Relaxed structures: Li2BaCaP2

In Li2BaCaP2, every P atom was replaced by As or Sb. Each began in the structure of Li2BaCaP2, and the atoms and the lattice relaxed within its symmetry.

Li2BaCaP2 (P-3m1), relaxed in PBEsol (GPAW):
{"group": "P-3m1", "cell": {"a": 4.407, "c": 7.691}, "sites": [["Ba", "1a", 0, 0, 0], ["Ca", "1b", 0, 0, 0.5], ["Li", "2d", "1/3", "2/3", 0.3225], ["P", "2d", "1/3", "2/3", 0.7153]]}

Li2BaCaP2 (P-3m1), relaxed in LDA (our DFT code):
{"group": "P-3m1", "cell": {"a": 4.338, "c": 7.572}, "sites": [["Ba", "1a", 0, 0, 0], ["Ca", "1b", 0, 0, 0.5], ["Li", "2d", "1/3", "2/3", 0.3262], ["P", "2d", "1/3", "2/3", 0.7141]]}

Li2BaCaP2 (P-3m1), relaxed in r2SCAN+SOC (our DFT code):
{"group": "P-3m1", "cell": {"a": 4.42, "c": 7.828}, "sites": [["Ba", "1a", 0, 0, 0], ["Ca", "1b", 0, 0, 0.5], ["Li", "2d", "1/3", "2/3", 0.3199], ["P", "2d", "1/3", "2/3", 0.7156]]}

Li2BaCaP2 (P-3m1), relaxed in MS1 (VASP):
{"group": "P-3m1", "cell": {"a": 4.416, "c": 7.864}, "sites": [["Ba", "1a", 0, 0, 0], ["Ca", "1b", 0, 0, 0.5], ["Li", "2d", "1/3", "2/3", 0.3211], ["P", "2d", "1/3", "2/3", 0.7167]]}

Li2BaCaP2 (P-3m1), relaxed in PBE0 (VASP):
{"group": "P-3m1", "cell": {"a": 4.403, "c": 7.827}, "sites": [["Ba", "1a", 0, 0, 0], ["Ca", "1b", 0, 0, 0.5], ["Li", "2d", "1/3", "2/3", 0.3155], ["P", "2d", "1/3", "2/3", 0.7177]]}

Li2BaCaP2 (P-3m1), relaxed in optB88-vdW (SIESTA):
{"group": "P-3m1", "cell": {"a": 4.44, "c": 7.792}, "sites": [["Ba", "1a", 0, 0, 0], ["Ca", "1b", 0, 0, 0.5], ["Li", "2d", "1/3", "2/3", 0.3221], ["P", "2d", "1/3", "2/3", 0.7158]]}

Li2BaCaAs2 (P-3m1), relaxed in HSE06 (our DFT code):
{"group": "P-3m1", "cell": {"a": 4.529, "c": 7.962}, "sites": [["As", "2d", "1/3", "2/3", 0.7184], ["Ba", "1a", 0, 0, 0], ["Ca", "1b", 0, 0, 0.5], ["Li", "2d", "1/3", "2/3", 0.3194]]}

Li2BaCaAs2 (P-3m1), relaxed in PBEsol (GPAW):
{"group": "P-3m1", "cell": {"a": 4.523, "c": 7.826}, "sites": [["As", "2d", "1/3", "2/3", 0.7175], ["Ba", "1a", 0, 0, 0], ["Ca", "1b", 0, 0, 0.5], ["Li", "2d", "1/3", "2/3", 0.3235]]}

Li2BaCaAs2 (P-3m1), relaxed in r2SCAN (our DFT code):
{"group": "P-3m1", "cell": {"a": 4.534, "c": 7.96}, "sites": [["As", "2d", "1/3", "2/3", 0.7173], ["Ba", "1a", 0, 0, 0], ["Ca", "1b", 0, 0, 0.5], ["Li", "2d", "1/3", "2/3", 0.3214]]}

Li2BaCaAs2 (P-3m1), relaxed in LDA (our DFT code):
{"group": "P-3m1", "cell": {"a": 4.446, "c": 7.701}, "sites": [["As", "2d", "1/3", "2/3", 0.7165], ["Ba", "1a", 0, 0, 0], ["Ca", "1b", 0, 0, 0.5], ["Li", "2d", "1/3", "2/3", 0.3265]]}

Li2BaCaAs2 (P-3m1), relaxed in r2SCAN+SOC (our DFT code):
{"group": "P-3m1", "cell": {"a": 4.534, "c": 7.96}, "sites": [["As", "2d", "1/3", "2/3", 0.7173], ["Ba", "1a", 0, 0, 0], ["Ca", "1b", 0, 0, 0.5], ["Li", "2d", "1/3", "2/3", 0.3213]]}

Li2BaCaAs2 (P-3m1), relaxed in MS1 (VASP):
{"group": "P-3m1", "cell": {"a": 4.54, "c": 8.006}, "sites": [["As", "2d", "1/3", "2/3", 0.7183], ["Ba", "1a", 0, 0, 0], ["Ca", "1b", 0, 0, 0.5], ["Li", "2d", "1/3", "2/3", 0.3221]]}

Li2BaCaAs2 (P-3m1), relaxed in PBE0 (VASP):
{"group": "P-3m1", "cell": {"a": 4.522, "c": 7.964}, "sites": [["As", "2d", "1/3", "2/3", 0.7193], ["Ba", "1a", 0, 0, 0], ["Ca", "1b", 0, 0, 0.5], ["Li", "2d", "1/3", "2/3", 0.3165]]}

Li2BaCaAs2 (P-3m1), relaxed in optB88-vdW (SIESTA):
{"group": "P-3m1", "cell": {"a": 4.552, "c": 7.933}, "sites": [["As", "2d", "1/3", "2/3", 0.7182], ["Ba", "1a", 0, 0, 0], ["Ca", "1b", 0, 0, 0.5], ["Li", "2d", "1/3", "2/3", 0.3224]]}

Li2BaCaSb2 (P-3m1), relaxed in HSE06 (our DFT code):
{"group": "P-3m1", "cell": {"a": 4.831, "c": 8.269}, "sites": [["Ba", "1a", 0, 0, 0], ["Ca", "1b", 0, 0, 0.5], ["Li", "2d", "1/3", "2/3", 0.3297], ["Sb", "2d", "1/3", "2/3", 0.7204]]}

Li2BaCaSb2 (P-3m1), relaxed in LDA (our DFT code):
{"group": "P-3m1", "cell": {"a": 4.73, "c": 8.013}, "sites": [["Ba", "1a", 0, 0, 0], ["Ca", "1b", 0, 0, 0.5], ["Li", "2d", "1/3", "2/3", 0.333], ["Sb", "2d", "1/3", "2/3", 0.7201]]}

Li2BaCaSb2 (P-3m1), relaxed in r2SCAN+SOC (our DFT code):
{"group": "P-3m1", "cell": {"a": 4.84, "c": 8.284}, "sites": [["Ba", "1a", 0, 0, 0], ["Ca", "1b", 0, 0, 0.5], ["Li", "2d", "1/3", "2/3", 0.3304], ["Sb", "2d", "1/3", "2/3", 0.7198]]}

Li2BaCaSb2 (P-3m1), relaxed in MS1 (VASP):
{"group": "P-3m1", "cell": {"a": 4.84, "c": 8.349}, "sites": [["Ba", "1a", 0, 0, 0], ["Ca", "1b", 0, 0, 0.5], ["Li", "2d", "1/3", "2/3", 0.3277], ["Sb", "2d", "1/3", "2/3", 0.7209]]}

Li2BaCaSb2 (P-3m1), relaxed in PBE0 (VASP):
{"group": "P-3m1", "cell": {"a": 4.832, "c": 8.252}, "sites": [["Ba", "1a", 0, 0, 0], ["Ca", "1b", 0, 0, 0.5], ["Li", "2d", "1/3", "2/3", 0.3304], ["Sb", "2d", "1/3", "2/3", 0.7208]]}

Li2BaCaSb2 (P-3m1), relaxed in optB88-vdW (SIESTA):
{"group": "P-3m1", "cell": {"a": 4.846, "c": 8.243}, "sites": [["Ba", "1a", 0, 0, 0], ["Ca", "1b", 0, 0, 0.5], ["Li", "2d", "1/3", "2/3", 0.3322], ["Sb", "2d", "1/3", "2/3", 0.7218]]}

Li2BaCaAs2 (P-3m1), held on the lattice of Li2BaCaP2, relaxed in HSE06 (our DFT code):
{"group": "P-3m1", "cell": {"a": 4.407, "c": 7.827}, "sites": [["As", "2d", "1/3", "2/3", 0.7191], ["Ba", "1a", 0, 0, 0], ["Ca", "1b", 0, 0, 0.5], ["Li", "2d", "1/3", "2/3", 0.3187]]}

Li2BaCaAs2 (P-3m1), held on the lattice of Li2BaCaP2, relaxed in PBEsol (GPAW):
{"group": "P-3m1", "cell": {"a": 4.407, "c": 7.692}, "sites": [["As", "2d", "1/3", "2/3", 0.7183], ["Ba", "1a", 0, 0, 0], ["Ca", "1b", 0, 0, 0.5], ["Li", "2d", "1/3", "2/3", 0.3231]]}

Li2BaCaAs2 (P-3m1), held on the lattice of Li2BaCaP2, relaxed in r2SCAN (our DFT code):
{"group": "P-3m1", "cell": {"a": 4.42, "c": 7.828}, "sites": [["As", "2d", "1/3", "2/3", 0.7178], ["Ba", "1a", 0, 0, 0], ["Ca", "1b", 0, 0, 0.5], ["Li", "2d", "1/3", "2/3", 0.3212]]}

Li2BaCaAs2 (P-3m1), held on the lattice of Li2BaCaP2, relaxed in LDA (our DFT code):
{"group": "P-3m1", "cell": {"a": 4.338, "c": 7.572}, "sites": [["As", "2d", "1/3", "2/3", 0.7171], ["Ba", "1a", 0, 0, 0], ["Ca", "1b", 0, 0, 0.5], ["Li", "2d", "1/3", "2/3", 0.3266]]}

Li2BaCaAs2 (P-3m1), held on the lattice of Li2BaCaP2, relaxed in r2SCAN+SOC (our DFT code):
{"group": "P-3m1", "cell": {"a": 4.42, "c": 7.828}, "sites": [["As", "2d", "1/3", "2/3", 0.7178], ["Ba", "1a", 0, 0, 0], ["Ca", "1b", 0, 0, 0.5], ["Li", "2d", "1/3", "2/3", 0.321]]}

Li2BaCaAs2 (P-3m1), held on the lattice of Li2BaCaP2, relaxed in MS1 (VASP):
{"group": "P-3m1", "cell": {"a": 4.401, "c": 7.931}, "sites": [["As", "2d", "1/3", "2/3", 0.7207], ["Ba", "1a", 0, 0, 0], ["Ca", "1b", 0, 0, 0.5], ["Li", "2d", "1/3", "2/3", 0.313]]}

Li2BaCaAs2 (P-3m1), held on the lattice of Li2BaCaP2, relaxed in PBE0 (VASP):
{"group": "P-3m1", "cell": {"a": 4.403, "c": 7.826}, "sites": [["As", "2d", "1/3", "2/3", 0.7197], ["Ba", "1a", 0, 0, 0], ["Ca", "1b", 0, 0, 0.5], ["Li", "2d", "1/3", "2/3", 0.3168]]}

Li2BaCaAs2 (P-3m1), held on the lattice of Li2BaCaP2, relaxed in optB88-vdW (SIESTA):
{"group": "P-3m1", "cell": {"a": 4.44, "c": 7.792}, "sites": [["As", "2d", "1/3", "2/3", 0.7188], ["Ba", "1a", 0, 0, 0], ["Ca", "1b", 0, 0, 0.5], ["Li", "2d", "1/3", "2/3", 0.3225]]}
